Relaxed structures: In4P2AsSb

In In4P2AsSb, every In atom was replaced by Al or Ga. Each began in the structure of In4P2AsSb, and the atoms and the lattice relaxed within its symmetry.

In4P2AsSb (P-42m), relaxed in r2SCAN (VASP):
{"group": "P-42m", "cell": {"a": 6.115, "c": 6.128}, "sites": [["As", "1d", 0.5, 0.5, 0], ["In", "4n", 0.2578, 0.2578, 0.266], ["P", "2f", 0, 0.5, 0.5], ["Sb", "1a", 0, 0, 0]]}

In4P2AsSb (P-42m), relaxed in PBEsol (VASP):
{"group": "P-42m", "cell": {"a": 6.086, "c": 6.11}, "sites": [["As", "1d", 0.5, 0.5, 0], ["In", "4n", 0.2579, 0.2579, 0.2667], ["P", "2f", 0, 0.5, 0.5], ["Sb", "1a", 0, 0, 0]]}

In4P2AsSb (P-42m), relaxed in LDA (Quantum ESPRESSO):
{"group": "P-42m", "cell": {"a": 6.013, "c": 6.036}, "sites": [["As", "1d", 0.5, 0.5, 0], ["In", "4n", 0.2579, 0.2579, 0.2667], ["P", "2f", 0, 0.5, 0.5], ["Sb", "1a", 0, 0, 0]]}

In4P2AsSb (P-42m), relaxed in MS2 (GPAW):
{"group": "P-42m", "cell": {"a": 6.088, "c": 6.102}, "sites": [["As", "1d", 0.5, 0.5, 0], ["In", "4n", 0.2574, 0.2574, 0.2651], ["P", "2f", 0, 0.5, 0.5], ["Sb", "1a", 0, 0, 0]]}

Al4P2AsSb (P-42m), relaxed in r2SCAN (VASP):
{"group": "P-42m", "cell": {"a": 5.696, "c": 5.704}, "sites": [["Al", "4n", 0.2591, 0.2591, 0.2679], ["As", "1d", 0.5, 0.5, 0], ["P", "2f", 0, 0.5, 0.5], ["Sb", "1a", 0, 0, 0]]}

Al4P2AsSb (P-42m), relaxed in PBEsol (VASP):
{"group": "P-42m", "cell": {"a": 5.693, "c": 5.7}, "sites": [["Al", "4n", 0.259, 0.259, 0.2683], ["As", "1d", 0.5, 0.5, 0], ["P", "2f", 0, 0.5, 0.5], ["Sb", "1a", 0, 0, 0]]}

Al4P2AsSb (P-42m), relaxed in LDA (Quantum ESPRESSO):
{"group": "P-42m", "cell": {"a": 5.647, "c": 5.652}, "sites": [["Al", "4n", 0.2588, 0.2588, 0.2678], ["As", "1d", 0.5, 0.5, 0], ["P", "2f", 0, 0.5, 0.5], ["Sb", "1a", 0, 0, 0]]}

Ga4P2AsSb (P-42m), relaxed in r2SCAN (VASP):
{"group": "P-42m", "cell": {"a": 5.671, "c": 5.684}, "sites": [["As", "1d", 0.5, 0.5, 0], ["Ga", "4n", 0.2581, 0.2581, 0.2671], ["P", "2f", 0, 0.5, 0.5], ["Sb", "1a", 0, 0, 0]]}

Ga4P2AsSb (P-42m), relaxed in PBEsol (VASP):
{"group": "P-42m", "cell": {"a": 5.657, "c": 5.671}, "sites": [["As", "1d", 0.5, 0.5, 0], ["Ga", "4n", 0.258, 0.258, 0.2676], ["P", "2f", 0, 0.5, 0.5], ["Sb", "1a", 0, 0, 0]]}

Ga4P2AsSb (P-42m), relaxed in LDA (Quantum ESPRESSO):
{"group": "P-42m", "cell": {"a": 5.606, "c": 5.62}, "sites": [["As", "1d", 0.5, 0.5, 0], ["Ga", "4n", 0.2579, 0.2579, 0.2674], ["P", "2f", 0, 0.5, 0.5], ["Sb", "1a", 0, 0, 0]]}

Ga4P2AsSb (P-42m), relaxed in MS2 (GPAW):
{"group": "P-42m", "cell": {"a": 5.69, "c": 5.705}, "sites": [["As", "1d", 0.5, 0.5, 0], ["Ga", "4n", 0.2574, 0.2574, 0.2656], ["P", "2f", 0, 0.5, 0.5], ["Sb", "1a", 0, 0, 0]]}

Ga4P2AsSb (P-42m), held on the lattice of In4P2AsSb, relaxed in r2SCAN (VASP):
{"group": "P-42m", "cell": {"a": 6.115, "c": 6.128}, "sites": [["As", "1d", 0.5, 0.5, 0], ["Ga", "4n", 0.2567, 0.2567, 0.2652], ["P", "2f", 0, 0.5, 0.5], ["Sb", "1a", 0, 0, 0]]}

Ga4P2AsSb (P-42m), held on the lattice of In4P2AsSb, relaxed in PBEsol (VASP):
{"group": "P-42m", "cell": {"a": 6.086, "c": 6.11}, "sites": [["As", "1d", 0.5, 0.5, 0], ["Ga", "4n", 0.2568, 0.2568, 0.2656], ["P", "2f", 0, 0.5, 0.5], ["Sb", "1a", 0, 0, 0]]}

Ga4P2AsSb (P-42m), held on the lattice of In4P2AsSb, relaxed in LDA (Quantum ESPRESSO):
{"group": "P-42m", "cell": {"a": 6.013, "c": 6.036}, "sites": [["As", "1d", 0.5, 0.5, 0], ["Ga", "4n", 0.2568, 0.2568, 0.2654], ["P", "2f", 0, 0.5, 0.5], ["Sb", "1a", 0, 0, 0]]}
